Zr4Fe6AlSb (P-3m1)

The starting structure is that of Zr2Fe3Si (P6_3/mmc), with Si replaced by equal parts of Al and Sb in one ordered arrangement.

Method
We optimised the atoms and lattice with plane-wave PBEsol in GPAW, keeping the symmetry. We then ran LAK (VASP) on the result. For comparison we relaxed it with LDA (VASP).

Computing times, on virtual CPUs of a shared server
Method | k-points | One run
PBEsol (GPAW) | 7×7×4 | 2.8 min on 8 CPUs
LDA (VASP) | 7×7×4 | not given
LAK (VASP) | 7×7×4 | not given
One run is the wall time to compute the 12-atom cell from scratch, at fixed geometry with those k-points, plus any analysis of its bands, orbitals and charges, which differs between methods.

The density of states is a broadened average over interpolated bands, and can be 20% or more from the value at the Fermi level itself. The spins were started parallel.

Structure
The crystal is trigonal (P-3m1). Its primitive cell in extended XYZ format, in Å:
12
Lattice="5.0257 0 0 -2.5129 4.3524 0 0 0 8.2026" pbc="T T T"
Al 0 0 0
Fe 2.513 2.825 1.998
Fe 3.703 0.764 1.998
Fe 0 1.527 6.204
Fe 1.322 0.764 1.998
Fe 1.19 3.589 6.204
Fe -1.19 3.589 6.204
Zr 0 2.902 3.503
Zr 2.513 1.451 7.687
Zr 0 2.902 0.516
Zr 2.513 1.451 4.699
Sb 0 0 4.101

Properties
Formation energy (eV/atom): PBEsol gives −0.427, LDA gives −0.442
Spin moment per atom (μB): PBEsol gives 0.66, LAK gives 0.75, LDA gives 0.59
Volume per atom (Å³): PBEsol gives 14.95, LDA gives 14.45
Density of states within 0.4 eV of E_F (states/eV per atom): PBEsol gives 0.69, LAK gives 0.50, LDA gives 0.85

It has no band gap in PBEsol, and the states at the Fermi level are mainly Fe d and Zr d.